Relaxed structures: Cu2CdSnSe4

Biaxial strain was applied to Cu2CdSnSe4 in the (100) plane. Positive strain is tensile. The atoms and the rest of the lattice relaxed, so that the only stress is the imposed one.

Cu2CdSnSe4 (I-42m), relaxed in BLYP (VASP):
{"group": "I-42m", "cell": {"a": 6.051, "c": 11.906}, "sites": [["Cd", "2a", 0, 0, 0], ["Cu", "4d", 0, 0.5, 0.25], ["Se", "8i", 0.2445, 0.2445, 0.64], ["Sn", "2b", 0, 0, 0.5]]}

Cu2CdSnSe4 (I-42m), -1.2% biaxial strain in the (100) plane, relaxed in r2SCAN (our DFT code):
{"group": "I222", "cell": {"a": 5.782, "b": 5.945, "c": 11.333}, "sites": [["Cd", "2a", 0, 0, 0], ["Cu", "4j", 0, 0.5, 0.2514], ["Se", "8k", 0.2449, 0.2433, 0.3592], ["Sn", "2c", 0, 0, 0.5]]}

Cu2CdSnSe4 (I-42m), -1.2% biaxial strain in the (100) plane, relaxed in PBEsol (our DFT code):
{"group": "I222", "cell": {"a": 5.734, "b": 5.898, "c": 11.261}, "sites": [["Cd", "2a", 0, 0, 0], ["Cu", "4j", 0, 0.5, 0.2514], ["Se", "8k", 0.247, 0.2453, 0.3574], ["Sn", "2c", 0, 0, 0.5]]}

Cu2CdSnSe4 (I-42m), -1.2% biaxial strain in the (100) plane, relaxed in HSE06 (our DFT code):
{"group": "I222", "cell": {"a": 5.807, "b": 5.964, "c": 11.359}, "sites": [["Cd", "2a", 0, 0, 0], ["Cu", "4j", 0, 0.5, 0.2512], ["Se", "8k", 0.2429, 0.2414, 0.3621], ["Sn", "2c", 0, 0, 0.5]]}

Cu2CdSnSe4 (I-42m), -2.4% biaxial strain in the (100) plane, relaxed in r2SCAN (our DFT code):
{"group": "I222", "cell": {"a": 5.711, "b": 6.036, "c": 11.196}, "sites": [["Cd", "2a", 0, 0, 0], ["Cu", "4j", 0, 0.5, 0.2529], ["Se", "8k", 0.2459, 0.2424, 0.3588], ["Sn", "2c", 0, 0, 0.5]]}

Cu2CdSnSe4 (I-42m), -2.4% biaxial strain in the (100) plane, relaxed in PBEsol (our DFT code):
{"group": "I222", "cell": {"a": 5.665, "b": 5.992, "c": 11.124}, "sites": [["Cd", "2a", 0, 0, 0], ["Cu", "4j", 0, 0.5, 0.2529], ["Se", "8k", 0.248, 0.2443, 0.357], ["Sn", "2c", 0, 0, 0.5]]}

Cu2CdSnSe4 (I-42m), -2.4% biaxial strain in the (100) plane, relaxed in HSE06 (our DFT code):
{"group": "I222", "cell": {"a": 5.737, "b": 6.051, "c": 11.221}, "sites": [["Cd", "2a", 0, 0, 0], ["Cu", "4j", 0, 0.5, 0.2527], ["Se", "8k", 0.2439, 0.2406, 0.3616], ["Sn", "2c", 0, 0, 0.5]]}

Cu2CdSnSe4 (I-42m), -3.6% biaxial strain in the (100) plane, relaxed in r2SCAN (our DFT code):
{"group": "I222", "cell": {"a": 5.641, "b": 6.127, "c": 11.058}, "sites": [["Cd", "2a", 0, 0, 0], ["Cu", "4j", 0, 0.5, 0.2548], ["Se", "8k", 0.247, 0.2415, 0.3584], ["Sn", "2c", 0, 0, 0.5]]}

Cu2CdSnSe4 (I-42m), -3.6% biaxial strain in the (100) plane, relaxed in PBEsol (our DFT code):
{"group": "I222", "cell": {"a": 5.595, "b": 6.085, "c": 10.987}, "sites": [["Cd", "2a", 0, 0, 0], ["Cu", "4j", 0, 0.5, 0.2548], ["Se", "8k", 0.2491, 0.2433, 0.3567], ["Sn", "2c", 0, 0, 0.5]]}

Cu2CdSnSe4 (I-42m), -3.6% biaxial strain in the (100) plane, relaxed in BLYP (VASP):
{"group": "I222", "cell": {"a": 5.834, "b": 6.309, "c": 11.476}, "sites": [["Cd", "2a", 0, 0, 0], ["Cu", "4j", 0, 0.5, 0.253], ["Se", "8k", 0.2465, 0.2427, 0.3588], ["Sn", "2c", 0, 0, 0.5]]}

Cu2CdSnSe4 (I-42m), -3.6% biaxial strain in the (100) plane, relaxed in SOGGA (VASP):
{"group": "I222", "cell": {"a": 5.582, "b": 6.076, "c": 10.937}, "sites": [["Cd", "2a", 0, 0, 0], ["Cu", "4j", 0, 0.5, 0.2551], ["Se", "8k", 0.249, 0.2428, 0.3564], ["Sn", "2c", 0, 0, 0.5]]}

Cu2CdSnSe4 (I-42m), -3.6% biaxial strain in the (100) plane, relaxed in HSE06 (our DFT code):
{"group": "I222", "cell": {"a": 5.666, "b": 6.139, "c": 11.083}, "sites": [["Cd", "2a", 0, 0, 0], ["Cu", "4j", 0, 0.5, 0.2545], ["Se", "8k", 0.245, 0.2397, 0.3611], ["Sn", "2c", 0, 0, 0.5]]}

Cu2CdSnSe4 (I-42m), -3.6% biaxial strain in the (100) plane, relaxed in LDA (CP2K):
{"group": "I222", "cell": {"a": 5.55, "b": 6.034, "c": 10.925}, "sites": [["Cd", "2a", 0, 0, 0], ["Cu", "4j", 0, 0.5, 0.2546], ["Se", "8k", 0.248, 0.2423, 0.3573], ["Sn", "2c", 0, 0, 0.5]]}

Cu2CdSnSe4 (I-42m), -3.6% biaxial strain in the (100) plane, other dimensions held, relaxed in r2SCAN (our DFT code):
{"group": "I222", "cell": {"a": 5.641, "b": 5.852, "c": 11.058}, "sites": [["Cd", "2a", 0, 0, 0], ["Cu", "4j", 0, 0.5, 0.2528], ["Se", "8k", 0.2467, 0.2434, 0.3583], ["Sn", "2c", 0, 0, 0.5]]}

Cu2CdSnSe4 (I-42m), -3.6% biaxial strain in the (100) plane, other dimensions held, relaxed in PBEsol (our DFT code):
{"group": "I222", "cell": {"a": 5.595, "b": 5.804, "c": 10.987}, "sites": [["Cd", "2a", 0, 0, 0], ["Cu", "4j", 0, 0.5, 0.2529], ["Se", "8k", 0.2488, 0.2452, 0.3568], ["Sn", "2c", 0, 0, 0.5]]}

Cu2CdSnSe4 (I-42m), -3.6% biaxial strain in the (100) plane, other dimensions held, relaxed in HSE06 (our DFT code):
{"group": "I222", "cell": {"a": 5.666, "b": 5.878, "c": 11.083}, "sites": [["Cd", "2a", 0, 0, 0], ["Cu", "4j", 0, 0.5, 0.2526], ["Se", "8k", 0.2452, 0.2421, 0.3605], ["Sn", "2c", 0, 0, 0.5]]}
